Relaxed structures: La2MoO6

In La2MoO6, every Mo atom was replaced by Cr or W. Each began in the structure of La2MoO6, and the atoms and the lattice relaxed within its symmetry.

La2CrO6 (I-42m), held on the lattice of La2MoO6, relaxed in PBEsol (VASP) (doubtful):
{"group": "I-42m", "cell": {"a": 4.251, "c": 16.139}, "sites": [["Cr", "2a", 0, 0, 0], ["La", "4e", 0, 0, 0.3237], ["O", "4d", 0, 0.5, 0.25], ["O", "8i", 0.2189, 0.2189, 0.938]]}
